Crystal record: Hf3WN4 (Cmmm)

This crystal was built from Hf3TiN4 (Cmmm; itself made from HfN by substitution) by replacing Ti by W.

We optimised the atoms and lattice with plane-wave r2SCAN in our DFT code, keeping the symmetry. For comparison we relaxed it with the hybrid HSE06 (our DFT code) and PBEsol (our DFT code).

Computing times, on virtual CPUs of a shared AMD EPYC server
Method | k-points | One run
r2SCAN (our DFT code) | 7×7×12 | 67 s on 1 CPU
PBEsol (our DFT code) | 7×7×12 | 35 s on 1 CPU
r2SCAN+rVV10 (VASP) | 7×7×12 | not given
HSE06 (our DFT code) | 6×6×10 | 44 s on 6 CPUs
HISS (our DFT code) | 6×6×10 | 75 s on 6 CPUs
One run is the wall time to compute the 8-atom cell from scratch, at fixed geometry with those k-points, plus any analysis of its bands, orbitals and charges, which differs between methods.

A machine-learned potential finds that this structure, once disturbed, distorts and gains at least 9 meV per atom. HSE06 tends to make a metal's bands too wide and its moments too large, so a GGA is often nearer to measurement. The density of states is a broadened average over interpolated bands, and can be 20% or more from the value at the Fermi level itself.

{"space_group": "Cmmm (No. 65)", "abc_angstrom": [6.294, 8.952, 3.183], "angles": [90, 90, 90], "sites": [["N", "4i", 0, 0.2453, 0], ["N", "4h", 0.2452, 0, 0.5], ["W", "2b", 0, 0.5, 0], ["Hf", "2a", 0, 0, 0], ["Hf", "4f", 0.25, 0.25, 0.5]]}

Formation energy (eV/atom): r2SCAN gives −1.402, HSE06 gives −1.293, PBEsol gives −1.425
Volume per atom (Å³): r2SCAN gives 11.21, HSE06 gives 11.15, PBEsol gives 11.00
Bulk modulus (GPa): PBEsol gives 306
Density of states at E_F (states/eV per atom): r2SCAN gives 0.27, HSE06 gives 0.19, PBEsol gives 0.31
Shear modulus (GPa): PBEsol gives 168
Debye temperature from elasticity (K): PBEsol gives 504

It has no band gap in r2SCAN, and the states at the Fermi level are mainly Hf d and W d. It has none in HSE06 or HISS either. The machine-learned potential MACE-MPA-0 disagrees on the shear modulus, giving 114 GPa.

At 0 K, PBEsol finds it unstable, with imaginary vibration at the zone centre (down to 56i cm⁻¹).